Relaxed structures: Na

In pure Na, a fraction x of the Na atoms was replaced by Mg. Every composition used one cell of 6 atoms, and the atoms and the lattice relaxed.

Na (P63/mmc), relaxed in PBEsol (VASP) (doubtful):
{"group": "P6_3/mmc", "cell": {"a": 3.681, "c": 6.037}, "sites": [["Na", "2d", "1/3", "2/3", 0.75]]}

Na (P63/mmc), relaxed in r2SCAN (VASP):
{"group": "P6_3/mmc", "cell": {"a": 3.712, "c": 6.148}, "sites": [["Na", "2c", "1/3", "2/3", 0.25]]}

Na (P63/mmc), relaxed in PBE+D4 (CP2K):
{"group": "P6_3/mmc", "cell": {"a": 3.744, "c": 6.137}, "sites": [["Na", "2d", "1/3", "2/3", 0.75]]}

Na5Mg (P-62m), relaxed in LDA (ABINIT):
{"group": "P-62m", "cell": {"a": 6.076, "c": 5.757}, "sites": [["Mg", "1a", 0, 0, 0], ["Na", "2c", "1/3", "2/3", 0], ["Na", "3g", 0, 0.3214, 0.5]]}

Na5Mg (P-62m), relaxed in r2SCAN (VASP):
{"group": "P-62m", "cell": {"a": 6.269, "c": 5.891}, "sites": [["Mg", "1a", 0, 0, 0], ["Na", "2c", "1/3", "2/3", 0], ["Na", "3g", 0, 0.3197, 0.5]]}

Na5Mg (P-62m), relaxed in PBE+D4 (CP2K):
{"group": "P-62m", "cell": {"a": 6.276, "c": 5.952}, "sites": [["Mg", "1a", 0, 0, 0], ["Na", "2c", "1/3", "2/3", 0], ["Na", "3g", 0, 0.6778, 0.5]]}

NaMg2 (Cmcm), relaxed in r2SCAN (VASP):
{"group": "Cmcm", "cell": {"a": 9.854, "b": 5.891, "c": 5.291}, "sites": [["Mg", "8g", 0.1753, 0.354, 0.25], ["Na", "4c", 0, 0.1635, 0.75]]}

NaMg5 (P-62m), relaxed in r2SCAN (VASP):
{"group": "P-62m", "cell": {"a": 5.626, "c": 5.224}, "sites": [["Mg", "2d", "1/3", "2/3", 0.5], ["Mg", "3f", 0, 0.6528, 0], ["Na", "1b", 0, 0, 0.5]]}
